Relaxed structures: BaAg2SiSTe3

In BaAg2SiSTe3, one Si atom in 4 was replaced by Ga or Ge. All runs used one cell of 32 atoms, in which the atoms and the lattice relaxed.

BaAg2SiSTe3 (Cm), relaxed in r2SCAN:
{"group": "Cm", "cell": {"a": 9.141, "b": 10.427, "c": 6.654, "beta": 129.97}, "sites": [["Ag", "4b", 0.499, 0.261, 0.9982], ["Ba", "2a", 0.0452, 0.5, 0.5322], ["S", "2a", 0.4628, 0.5, 0.103], ["Si", "2a", 0.4986, 0.5, 0.45], ["Te", "2a", 0.3443, 0, 0.8602], ["Te", "4b", 0.3532, 0.303, 0.4785]]}

BaAg2SiSTe3 (Cm), relaxed in PBEsol:
{"group": "Cm", "cell": {"a": 9.146, "b": 10.162, "c": 6.687, "beta": 131.45}, "sites": [["Ag", "4b", 0.0021, 0.2345, 0.0154], ["Ba", "2a", 0.0384, 0.5, 0.4998], ["S", "2a", 0.4375, 0.5, 0.0832], ["Si", "2a", 0.4949, 0.5, 0.4467], ["Te", "2a", 0.3561, 0, 0.8441], ["Te", "4b", 0.3619, 0.2985, 0.497]]}

BaAg2SiSTe3 (Cm), relaxed in r2SCAN0:
{"group": "Cm", "cell": {"a": 9.118, "b": 10.427, "c": 6.647, "beta": 129.99}, "sites": [["Ag", "4b", 0.0001, 0.2388, 0.9988], ["Ba", "2a", 0.0433, 0.5, 0.5301], ["S", "2a", 0.4612, 0.5, 0.104], ["Si", "2a", 0.4987, 0.5, 0.4508], ["Te", "2a", 0.3429, 0, 0.858], ["Te", "4b", 0.3544, 0.3043, 0.4791]]}

Ga substituting for Si in BaAg2SiSTe3 (Cm), 1 in 4, relaxed in r2SCAN:
32
Lattice="0.4303 0 10.2795 0 -10.5468 0 8.651 -5.2734 -5.1954" pbc="T T T"
Ag 8.624 -13.313 -5.138
Ag 8.624 -7.781 -5.138
Ba 6.377 -10.547 -2.701
Te 7.786 -13.702 -2.497
Te 7.786 -7.392 -2.497
Ga 6.28 -5.273 -2.377
S 4.941 -5.273 -0.558
Ag 4.393 -7.767 0.015
Ag 4.393 -2.779 0.015
Te 5.165 -10.547 0.688
Te 0.783 -5.273 0.687
Ba 6.455 -5.273 2.295
Ba 2.001 -10.547 2.393
Te 8.021 -12.61 2.627
Te 8.021 -8.483 2.627
Te 3.526 -7.371 2.67
Te 3.526 -3.176 2.67
Si 6.576 -10.547 2.784
Si 2.127 -5.273 2.826
S 5.426 -10.547 4.564
S 0.989 -5.273 4.609
Ag 4.726 -13.054 5.137
Ag 4.726 -8.04 5.137
Ag 0.26 -7.77 5.166
Ag 0.26 -2.776 5.166
Te 5.375 -5.273 5.666
Te 0.964 -10.547 5.813
Ba 2.439 -5.273 7.624
Te 3.805 -12.585 7.787
Te 3.805 -8.509 7.787
Si 2.33 -10.547 7.931
S 1.134 -10.547 9.679

Ga substituting for Si in BaAg2SiSTe3 (Cm), 1 in 4, relaxed in PBEsol:
32
Lattice="0.3455 0 10.1383 0 -10.3975 0 8.4988 -5.1988 -5.189" pbc="T T T"
Te 7.637 -13.484 -2.557
Ba 6.247 -10.398 -2.645
Te 7.637 -7.311 -2.557
Ga 6.14 -5.199 -2.386
S 4.8 -5.199 -0.563
Ag 0.056 -7.944 0.039
Ag 4.284 -7.654 -0.02
Ag 4.284 -2.743 -0.02
Ag 0.056 -2.454 0.039
Te 4.975 -10.398 0.643
Te 0.695 -5.199 0.664
Ba 6.271 -5.199 2.254
Ba 1.916 -10.398 2.382
Te 7.849 -12.468 2.509
Te 7.849 -8.327 2.509
Te 3.437 -7.301 2.599
Te 3.437 -3.096 2.599
Si 6.428 -10.398 2.705
Si 2.056 -5.199 2.787
S 5.305 -10.398 4.513
S 0.914 -5.199 4.579
Ag 4.647 -12.835 5.02
Ag 4.647 -7.96 5.02
Ag 0.243 -7.647 5.074
Ag 0.243 -2.751 5.074
Te 5.131 -5.199 5.538
Te 0.821 -10.397 5.708
Ba 2.305 -5.199 7.548
Te 3.679 -12.436 7.624
Te 3.679 -8.359 7.624
Si 2.218 -10.398 7.801
S 1.027 -10.398 9.566

Ga substituting for Si in BaAg2SiSTe3 (Cm), 1 in 4, relaxed in HSE06:
32
Lattice="0.4012 0 10.2637 0 -10.503 0 8.7956 -5.2515 -5.2179" pbc="T T T"
Ag 8.763 -13.278 -5.186
Ag 8.763 -7.727 -5.186
Ba 6.456 -10.503 -2.692
Te 7.91 -13.643 -2.542
Te 7.91 -7.363 -2.542
Ga 6.389 -5.251 -2.411
S 5.084 -5.251 -0.568
Ag 4.457 -7.728 -0.018
Ag 4.457 -2.775 -0.018
Te 5.21 -10.503 0.723
Te 0.759 -5.251 0.724
Ba 6.515 -5.251 2.281
Ba 1.995 -10.503 2.412
Te 8.123 -12.553 2.58
Te 8.123 -8.453 2.58
Te 3.55 -7.335 2.632
Te 3.55 -3.168 2.632
Si 6.677 -10.503 2.767
Si 2.155 -5.251 2.822
S 5.568 -10.503 4.568
S 1.062 -5.251 4.627
Ag 4.744 -12.977 5.089
Ag 4.744 -8.029 5.089
Ag 0.247 -7.723 5.139
Ag 0.247 -2.78 5.139
Te 5.392 -5.251 5.652
Te 0.923 -10.503 5.843
Ba 2.448 -5.251 7.63
Te 3.827 -12.526 7.746
Te 3.827 -8.48 7.746
Si 2.35 -10.503 7.909
S 1.204 -10.503 9.685

Ge substituting for Si in BaAg2SiSTe3 (Cm), 1 in 4, relaxed in r2SCAN:
32
Lattice="0.5342 0 10.2189 0 -10.4332 0 8.9022 -5.2166 -5.083" pbc="T T T"
Ba 6.435 -10.433 -2.703
Te 8.045 -13.544 -2.431
Te 8.045 -7.323 -2.431
Ge 6.547 -5.217 -2.302
S 5.287 -5.217 -0.477
Ag 4.567 -7.716 0.024
Ag 4.567 -2.717 0.024
Te 5.406 -10.433 0.732
Te 0.803 -5.217 0.759
Ba 2.154 -10.433 2.396
Ba 6.721 -5.217 2.381
Te 8.265 -12.489 2.684
Te 8.265 -8.377 2.684
Te 3.674 -7.277 2.673
Te 3.674 -3.156 2.673
Si 6.813 -10.433 2.826
Si 2.234 -5.217 2.84
S 5.647 -10.433 4.591
S 1.118 -5.217 4.632
Ag 4.844 -12.912 5.125
Ag 4.844 -7.955 5.125
Ag 0.296 -7.69 5.124
Ag 0.296 -2.743 5.124
Te 1.08 -10.433 5.824
Te 5.621 -5.217 5.783
Ba 2.435 -5.217 7.569
Te 3.941 -8.382 7.777
Te 3.941 -2.051 7.777
Si 2.484 -10.433 7.92
S 1.334 -10.433 9.693
Ag 0.546 -7.939 10.211
Ag 0.546 -2.494 10.211

Ge substituting for Si in BaAg2SiSTe3 (Cm), 1 in 4, relaxed in PBEsol:
32
Lattice="0.3402 0 10.0253 0 -10.1607 0 9.0077 -5.0803 -5.1612" pbc="T T T"
Te 8.094 -13.133 -2.652
Te 8.094 -7.189 -2.652
Ba 6.404 -10.161 -2.561
Ge 6.617 -5.08 -2.358
S 5.434 -5.08 -0.469
S 0.97 -10.161 -0.444
Ag 4.588 -7.476 -0.161
Ag 4.588 -2.685 -0.161
Te 5.187 -10.161 0.727
Te 0.582 -5.08 0.842
Te 8.235 -12.208 2.368
Te 8.235 -8.113 2.368
Ba 6.601 -5.08 2.401
Ba 2.009 -10.161 2.488
Te 3.622 -7.137 2.453
Te 3.622 -3.023 2.453
Si 6.802 -10.161 2.666
Si 2.208 -5.08 2.773
S 5.768 -10.161 4.519
S 1.217 -5.08 4.645
Ag 4.831 -12.518 4.84
Ag 4.831 -7.803 4.84
Ag 0.253 -7.431 4.925
Ag 0.253 -2.73 4.925
Te 5.313 -5.08 5.667
Te 0.758 -10.161 5.775
Te 3.788 -8.119 7.44
Te 3.788 -2.042 7.44
Ba 2.226 -5.08 7.59
Si 2.348 -10.161 7.73
Ag 0.409 -7.781 9.924
Ag 0.409 -2.379 9.924

Ge substituting for Si in BaAg2SiSTe3 (Cm), 1 in 4, relaxed in HSE06:
32
Lattice="0.514 0 10.2013 0 -10.357 0 9.0831 -5.1785 -5.1013" pbc="T T T"
Ba 6.538 -10.357 -2.665
Te 8.188 -13.444 -2.483
Te 8.188 -7.27 -2.483
Ge 6.689 -5.179 -2.316
S 0.904 -10.357 -0.505
S 5.482 -5.179 -0.461
Ag 4.638 -7.645 -0.017
Ag 4.638 -2.712 -0.017
Te 5.46 -10.357 0.777
Te 0.781 -5.179 0.804
Ba 2.148 -10.357 2.422
Ba 6.809 -5.179 2.402
Te 8.402 -12.398 2.626
Te 8.402 -8.316 2.626
Te 3.719 -7.224 2.634
Te 3.719 -3.133 2.634
Si 6.95 -10.357 2.805
Si 2.278 -5.179 2.827
S 5.842 -10.357 4.604
S 1.199 -5.179 4.64
Ag 4.923 -12.796 5.069
Ag 4.923 -7.918 5.069
Ag 0.278 -7.621 5.082
Ag 0.278 -2.736 5.082
Te 5.668 -5.179 5.811
Te 1.046 -10.357 5.864
Ba 2.421 -5.179 7.574
Te 3.982 -8.321 7.725
Te 3.982 -2.036 7.725
Si 2.524 -10.357 7.899
Ag 0.529 -7.897 10.157
Ag 0.529 -2.461 10.157

Ge substituting for Si in BaAg2SiSTe3 (Cm), 1 in 4, relaxed in r2SCAN0:
32
Lattice="0.5185 0 10.2073 0 -10.4414 0 8.8767 -5.2207 -5.0896" pbc="T T T"
Ba 6.43 -10.441 -2.696
Te 8.007 -13.573 -2.442
Te 8.007 -7.31 -2.442
Ge 6.53 -5.221 -2.313
S 5.302 -5.221 -0.489
Ag 4.548 -7.719 0.016
Ag 4.548 -2.723 0.016
Te 5.386 -10.441 0.734
Te 0.803 -5.221 0.758
Ba 2.155 -10.441 2.408
Ba 6.703 -5.221 2.391
Te 8.222 -12.485 2.667
Te 8.222 -8.398 2.667
Te 3.649 -7.267 2.661
Te 3.649 -3.174 2.661
Si 6.785 -10.441 2.809
Si 2.221 -5.221 2.823
S 5.638 -10.441 4.573
S 1.113 -5.221 4.608
Ag 4.808 -12.917 5.111
Ag 4.808 -7.966 5.111
Ag 0.278 -7.697 5.119
Ag 0.278 -2.745 5.119
Te 1.07 -10.441 5.83
Te 5.595 -5.221 5.787
Ba 2.419 -5.221 7.558
Te 3.909 -8.402 7.761
Te 3.909 -2.04 7.761
Si 2.468 -10.441 7.905
S 1.336 -10.441 9.676
Ag 0.526 -7.949 10.196
Ag 0.526 -2.492 10.196
